Relaxed structures: LiBiI4

Films of LiBiI4 with (110) faces were cut to different thicknesses. Each has the bulk's composition, and bare surfaces. Indices refer to the conventional cell of the ordered crystal (Imma). On the cubic axes of the simpler crystal in which Li and Bi aren't told apart, (110) is of the type {100}. The in-plane lattice was held at the bulk's, and all atoms relaxed.

LiBiI4 (Imma), relaxed in PBE (GPAW):
{"group": "Imma", "cell": {"a": 8.724, "b": 8.964, "c": 12.554}, "sites": [["Bi", "4a", 0, 0, 0], ["I", "8h", 0, 0.0204, 0.2452], ["I", "8i", 0.2476, 0.25, 0.5028], ["Li", "4c", 0.25, 0.25, 0.25]]}

LiBiI4 (Imma), relaxed in PBEsol (SIESTA):
{"group": "Imma", "cell": {"a": 8.458, "b": 8.763, "c": 11.894}, "sites": [["Bi", "4a", 0, 0, 0], ["I", "8h", 0, 0.0149, 0.7431], ["I", "8i", 0.2383, 0.25, 0.4945], ["Li", "4d", 0.25, 0.25, 0.75]]}

The (110) surface of LiBiI4 (Imma), 6.3 Å film, relaxed in PBE (GPAW):
12
Lattice="8.861 -0.0037 0 -0.0278 8.861 0 0 0 16.3779" pbc="T T F"
I 8.492 3.894 5.995
I 4.604 0.426 6.492
I 4.108 4.87 6.634
Bi 1.981 2.232 6.856
I 0.205 8.748 6.92
Li 6.978 1.826 7.134
Li 4.968 8.699 9.244
Bi 4.576 4.835 9.522
I 6.917 6.589 9.458
I 1.944 2.7 9.744
I 6.39 2.216 9.886
I 2.904 7.179 10.383

The (110) surface of LiBiI4 (Imma), 6.3 Å film, relaxed in PBEsol (SIESTA):
12
Lattice="8.5104 0.1116 0 0.0884 8.5107 0 0 0 16.3779" pbc="T T F"
I 8.264 4.149 6.21
I 4.438 0.238 6.527
I 4.235 4.533 6.618
Bi 1.961 2.121 6.83
I 0.19 8.392 6.884
Li 6.549 2.064 7.022
Li 4.576 0.086 9.356
Bi 4.507 4.674 9.547
I 6.741 6.539 9.493
I 2.1 2.393 9.76
I 6.396 2.201 9.851
I 2.585 6.876 10.168

The (110) surface of LiBiI4 (Imma), 9.4 Å film, relaxed in PBE (GPAW):
18
Lattice="8.861 -0.0037 0 -0.0278 8.861 0 0 0 19.5032" pbc="T T F"
I 8.73 4.096 6.128
I 0.107 0.039 6.726
I 4.57 0.265 6.667
I 4.454 4.514 6.657
Bi 2.099 2.206 6.823
Li 6.819 2.077 6.963
I 6.883 6.676 9.682
I 2.493 6.866 9.731
Li 4.549 0.117 9.752
I 6.577 2.229 9.772
I 2.188 2.419 9.821
Bi 4.535 4.548 9.752
Li 2.251 7.018 12.541
Bi 6.971 6.89 12.68
I 0.13 0.199 12.777
I 4.616 4.581 12.846
I 4.501 8.83 12.836
I 0.341 4.999 13.376

The (110) surface of LiBiI4 (Imma), 9.4 Å film, relaxed in PBEsol (SIESTA):
18
Lattice="8.5104 0.1116 0 0.0884 8.5107 0 0 0 19.5032" pbc="T T F"
I 8.394 4.263 6.362
I 4.349 4.382 6.673
I 4.413 0.17 6.772
I 0.114 8.498 6.762
Bi 2.015 2.135 6.911
Li 6.47 2.19 6.982
I 6.717 6.552 9.592
I 2.335 6.663 9.7
Li 4.371 0.172 9.752
I 6.494 2.191 9.803
Bi 4.415 4.427 9.752
I 2.113 2.301 9.911
Li 2.36 6.663 12.521
Bi 6.814 6.719 12.592
I 0.205 0.245 12.741
I 4.328 0.173 12.731
I 4.481 4.472 12.83
I 0.436 4.591 13.141

The (110) surface of LiBiI4 (Imma), 12.5 Å film, relaxed in PBE (GPAW):
24
Lattice="8.861 -0.0037 0 -0.0278 8.861 0 0 0 22.6285" pbc="T T F"
I 8.63 3.979 6.031
I 4.567 0.284 6.611
I 4.307 4.64 6.659
Bi 2.058 2.171 6.787
I 0.125 8.794 6.751
Li 6.901 1.913 6.965
Li 4.625 0.03 9.701
I 6.541 2.278 9.728
Bi 4.51 4.655 9.657
I 6.73 6.757 9.682
I 2.133 2.432 9.751
I 2.435 6.887 9.877
I 4.485 0.054 12.752
I 0.079 0.372 12.877
I 4.6 4.621 12.946
I 0.216 4.825 12.901
Li 2.459 6.748 12.927
Bi 6.696 6.846 12.972
Li 0.583 4.466 15.663
Bi 0.339 0.447 15.841
I 2.572 2.359 15.878
I 2.205 6.805 16.017
I 6.71 7.049 15.969
I 7.383 2.728 16.598

The (110) surface of LiBiI4 (Imma), 12.5 Å film, relaxed in PBEsol (SIESTA):
24
Lattice="8.5104 0.1116 0 0.0884 8.5107 0 0 0 22.6285" pbc="T T F"
I 8.367 4.214 6.346
I 4.32 4.403 6.74
I 4.406 0.16 6.797
Bi 2.001 2.109 6.93
I 0.125 8.451 6.88
Li 6.475 2.154 7.013
I 6.661 6.579 9.681
Li 4.405 0.155 9.779
I 6.5 2.211 9.825
Bi 4.435 4.48 9.78
I 2.135 2.291 9.915
I 2.328 6.672 9.877
I 0.153 0.304 12.713
I 4.283 0.21 12.752
I 0.333 4.45 12.803
Li 2.383 6.55 12.85
Bi 6.569 6.62 12.848
I 4.477 4.388 12.947
Li 0.391 4.475 15.616
Bi 0.335 0.438 15.698
I 2.498 2.409 15.748
I 2.379 6.549 15.832
I 6.646 6.735 15.888
I 6.846 2.689 16.283
